Relaxed structures: Lu2Pt2Al

In Lu2Pt2Al, a fraction x of the Al atoms was replaced by Ga. Every composition used one cell of 10 atoms with 2 of these sites, and the atoms and the lattice relaxed.

Lu2Pt2Al (C2/m), relaxed in r2SCAN:
{"group": "C2/m", "cell": {"a": 7.011, "b": 8.334, "c": 4.247, "beta": 127.27}, "sites": [["Al", "2c", 0, 0, 0.5], ["Lu", "4g", 0, 0.3014, 0], ["Pt", "4i", 0.2409, 0.5, 0.7417]]}

Lu2Pt2Al (C2/m), relaxed in PBEsol:
{"group": "C2/m", "cell": {"a": 6.968, "b": 8.281, "c": 4.231, "beta": 127.39}, "sites": [["Al", "2c", 0, 0, 0.5], ["Lu", "4g", 0, 0.3015, 0], ["Pt", "4i", 0.241, 0.5, 0.7415]]}

Lu2Pt2Al (C2/m), relaxed in r2SCAN+SOC:
{"group": "C2/m", "cell": {"a": 6.992, "b": 8.339, "c": 4.237, "beta": 127.3}, "sites": [["Al", "2c", 0, 0, 0.5], ["Lu", "4g", 0, 0.3016, 0], ["Pt", "4i", 0.2412, 0.5, 0.7409]]}

Lu2Pt2Al (C2/m), relaxed in HSE06:
{"group": "C2/m", "cell": {"a": 7.022, "b": 8.401, "c": 4.267, "beta": 127.41}, "sites": [["Al", "2c", 0, 0, 0.5], ["Lu", "4g", 0, 0.3021, 0], ["Pt", "4i", 0.2424, 0.5, 0.7431]]}

Lu2Pt2Al (C2/m), relaxed in HISS:
{"group": "C2/m", "cell": {"a": 7.011, "b": 8.383, "c": 4.264, "beta": 127.44}, "sites": [["Al", "2c", 0, 0, 0.5], ["Lu", "4g", 0, 0.3025, 0], ["Pt", "4i", 0.243, 0.5, 0.7435]]}

Lu4Pt4AlGa (C2/m), relaxed in PBEsol:
{"group": "C2/m", "cell": {"a": 6.974, "b": 8.23, "c": 6.976, "beta": 104.86}, "sites": [["Al", "2a", 0, 0, 0], ["Ga", "2d", 0, 0.5, 0.5], ["Lu", "8j", 0.2494, 0.1981, 0.7485], ["Pt", "4i", 0.1168, 0, 0.3762], ["Pt", "4i", 0.1239, 0.5, 0.8842]]}

Lu4Pt4AlGa (C2/m), relaxed in r2SCAN+SOC:
{"group": "C2/m", "cell": {"a": 7.001, "b": 8.283, "c": 7.004, "beta": 105.0}, "sites": [["Al", "2a", 0, 0, 0], ["Ga", "2d", 0, 0.5, 0.5], ["Lu", "8j", 0.2492, 0.198, 0.7486], ["Pt", "4i", 0.1167, 0, 0.3758], ["Pt", "4i", 0.1242, 0.5, 0.8843]]}

Lu4Pt4AlGa (C2/m), relaxed in HSE06:
{"group": "C2/m", "cell": {"a": 7.029, "b": 8.351, "c": 7.034, "beta": 104.78}, "sites": [["Al", "2a", 0, 0, 0], ["Ga", "2d", 0, 0.5, 0.5], ["Lu", "8j", 0.2491, 0.1977, 0.7486], ["Pt", "4i", 0.1171, 0, 0.3751], ["Pt", "4i", 0.1251, 0.5, 0.8843]]}

Lu4Pt4AlGa (C2/m), relaxed in HISS:
{"group": "C2/m", "cell": {"a": 7.015, "b": 8.338, "c": 7.02, "beta": 104.77}, "sites": [["Al", "2a", 0, 0, 0], ["Ga", "2d", 0, 0.5, 0.5], ["Lu", "8j", 0.2491, 0.1972, 0.7486], ["Pt", "4i", 0.1178, 0, 0.375], ["Pt", "4i", 0.1251, 0.5, 0.8836]]}

Lu2Pt2Ga (C2/m), relaxed in r2SCAN:
{"group": "C2/m", "cell": {"a": 7.032, "b": 8.229, "c": 4.286, "beta": 127.55}, "sites": [["Ga", "2c", 0, 0, 0.5], ["Lu", "4g", 0, 0.302, 0], ["Pt", "4i", 0.2389, 0.5, 0.7393]]}

Lu2Pt2Ga (C2/m), relaxed in PBEsol:
{"group": "C2/m", "cell": {"a": 6.982, "b": 8.189, "c": 4.267, "beta": 127.66}, "sites": [["Ga", "2c", 0, 0, 0.5], ["Lu", "4g", 0, 0.3022, 0], ["Pt", "4i", 0.2393, 0.5, 0.7392]]}

Lu2Pt2Ga (C2/m), relaxed in r2SCAN+SOC:
{"group": "C2/m", "cell": {"a": 7.013, "b": 8.237, "c": 4.278, "beta": 127.59}, "sites": [["Ga", "2c", 0, 0, 0.5], ["Lu", "4g", 0, 0.3023, 0], ["Pt", "4i", 0.2394, 0.5, 0.7392]]}

Lu2Pt2Ga (C2/m), relaxed in HSE06:
{"group": "C2/m", "cell": {"a": 7.046, "b": 8.296, "c": 4.312, "beta": 127.73}, "sites": [["Ga", "2c", 0, 0, 0.5], ["Lu", "4g", 0, 0.3026, 0], ["Pt", "4i", 0.2403, 0.5, 0.7406]]}

Lu2Pt2Ga (C2/m), relaxed in HISS:
{"group": "C2/m", "cell": {"a": 7.03, "b": 8.274, "c": 4.307, "beta": 127.77}, "sites": [["Ga", "2c", 0, 0, 0.5], ["Lu", "4g", 0, 0.3033, 0], ["Pt", "4i", 0.2413, 0.5, 0.7416]]}
